Monoclinic In3Al3AsPSb4 from first principles

In3Al3AsPSb4 was built from In3Al3As2Sb4 (Cm; itself made from InAlSb2 by substitution) by replacing 50% of the As by P in an ordered pattern.

How was it computed?
We optimised the atoms and lattice with plane-wave PBE in VASP, keeping the symmetry. We then ran the hybrid HSEsol (VASP) on the result. For comparison we relaxed it with the machine-learned potential PET-OMat-S.

Computing times, on virtual CPUs of a shared server
Method | k-points | One run
PBE (VASP) | 5×3×5 | 5.3 min on 2 CPUs
r2SCAN (VASP) | 5×3×5 | 6 min on 8 CPUs
HSEsol (VASP) | 3×2×3 | 5.6 min on 16 CPUs
PET-OMat-S | n/a | under 1 s on 1 CPU
One run is the wall time to compute the 12-atom cell from scratch, at fixed geometry with those k-points, plus any analysis of its bands, orbitals and charges, which differs between methods.

The formation energy's elemental references include orthorhombic P.

What does the calculation predict?
Method | Band gap (eV) | Formation energy (eV/atom) | Volume per atom (Å³) | Bulk modulus (GPa)
PBE | 0.00 | −0.145 | 30.25 | n/a
HSEsol | 0.24 | n/a | n/a | n/a
PET-OMat-S | n/a | −0.143 | 30.25 | 45

It has no band gap in PBE.

What is known of its stability?
At 0 K, PET-OMat-S finds no imaginary vibration in a supercell of 24 atoms.

Where are the atoms?
data_In3Al3AsPSb4
_symmetry_space_group_name_H-M 'Cm'
_symmetry_Int_Tables_number 8
_cell_length_a 19.163
_cell_length_b 4.405
_cell_length_c 8.859
_cell_angle_alpha 90
_cell_angle_beta 103.9
_cell_angle_gamma 90
loop_
_atom_site_label
_atom_site_fract_x
_atom_site_fract_y
_atom_site_fract_z
Al1 0.3417 0 0.6609
Al2 0.6731 0 0.34
Al3 0.9922 0 0.9746
P1 0.9118 0 0.7084
As1 0.2487 0 0.3932
In1 0.6685 0 0.8345
In2 0.9947 0 0.5124
In3 0.3278 0 0.1814
Sb1 0.918 0 0.2
Sb2 0.5791 0 0.0455
Sb3 0.259 0 0.8656
Sb4 0.5855 0 0.5334